Relaxed structures: Sc3In2N5

Films of Sc3In2N5 with (100) faces were cut to different thicknesses. Each has the bulk's composition, and bare surfaces. Indices refer to the conventional cell of the ordered crystal (C2/m). On the cubic axes of the simpler crystal in which Sc and In aren't told apart, (100) is of the type {211}. The in-plane lattice was held at the bulk's, and all atoms relaxed.

The (100) surface of Sc3In2N5 (C2/m), 4.6 Å film, relaxed in PBEsol (VASP):
10
Lattice="7.8845 0 0 0 3.2325 0 0 0 16.7133" pbc="T T F"
In 0.121 0 6.604
N 4.073 0 6.847
Sc 5.182 1.616 7.398
N 1.226 1.616 7.533
Sc 2.594 0 8.357
N 6.536 0 8.357
N 3.961 1.616 9.18
Sc 0.006 1.616 9.315
N 1.114 0 9.866
In 5.066 0 10.109

The (100) surface of Sc3In2N5 (C2/m), 9.2 Å film, relaxed in PBEsol (VASP):
20
Lattice="7.8845 0 0 0 3.2325 0 0 0 21.3254" pbc="T T F"
In 0.183 0 6.621
N 4.181 0 6.802
Sc 5.228 1.616 7.444
N 1.322 1.616 7.532
Sc 2.724 0 8.177
N 6.643 0 8.331
N 3.928 1.616 9.238
Sc 0.003 1.616 9.299
N 1.197 0 10.183
In 5.215 0 10.233
In 2.566 1.616 11.093
N 6.584 1.616 11.143
Sc 7.778 0 12.026
N 3.853 0 12.088
N 1.138 1.616 12.994
Sc 5.056 1.616 13.149
N 6.458 0 13.793
Sc 2.553 0 13.881
N 3.6 1.616 14.523
In 7.598 1.616 14.704

The (100) surface of Sc3In2N5 (C2/m), 13.8 Å film, relaxed in PBEsol (VASP):
30
Lattice="7.8845 0 0 0 3.2325 0 0 0 25.9375" pbc="T T F"
In 0.183 0 6.638
N 4.187 0 6.808
Sc 5.23 1.616 7.435
N 1.325 1.616 7.528
Sc 2.724 0 8.17
N 6.65 0 8.346
N 3.934 1.616 9.241
Sc 0.007 1.616 9.319
N 1.2 0 10.181
In 5.238 0 10.198
In 2.565 1.616 11.077
N 6.593 1.616 11.177
N 3.914 0 12.108
Sc 7.825 0 12.073
N 1.245 1.616 12.969
Sc 5.187 1.616 12.969
N 6.461 0 13.83
Sc 2.549 0 13.864
N 3.782 1.616 14.761
In 7.809 1.616 14.86
In 5.136 0 15.739
N 1.29 0 15.757
Sc 2.483 1.616 16.619
N 6.441 1.616 16.696
N 3.724 0 17.592
Sc 7.65 0 17.768
N 1.165 1.616 18.409
Sc 5.144 1.616 18.503
N 6.188 0 19.129
In 2.306 0 19.3

The (100) surface of Sc3In2N5 (C2/m), 18.4 Å film, relaxed in PBEsol (VASP):
40
Lattice="7.8845 0 0 0 3.2325 0 0 0 30.5495" pbc="T T F"
In 0.192 0 6.638
N 4.197 0 6.807
Sc 5.239 1.616 7.433
N 1.334 1.616 7.528
Sc 2.735 0 8.167
N 6.659 0 8.346
N 3.94 1.616 9.241
Sc 0.014 1.616 9.316
N 1.205 0 10.184
In 5.243 0 10.196
In 2.572 1.616 11.077
N 6.597 1.616 11.177
N 3.916 0 12.109
Sc 7.831 0 12.064
N 1.25 1.616 12.969
Sc 5.182 1.616 12.964
N 6.467 0 13.838
Sc 2.555 0 13.882
N 3.781 1.616 14.757
In 7.83 1.616 14.827
In 5.138 0 15.723
N 1.302 0 15.792
Sc 2.528 1.616 16.668
N 6.501 1.616 16.712
N 3.833 0 17.581
Sc 7.786 0 17.586
N 1.167 1.616 18.441
Sc 5.136 1.616 18.485
N 6.371 0 19.372
In 2.511 0 19.473
N 3.879 1.616 20.365
In 7.725 1.616 20.354
Sc 5.069 0 21.233
N 1.143 0 21.309
N 6.309 1.616 22.204
Sc 2.349 1.616 22.383
N 3.75 0 23.022
Sc 7.729 0 23.116
N 0.887 1.616 23.743
In 4.891 1.616 23.911
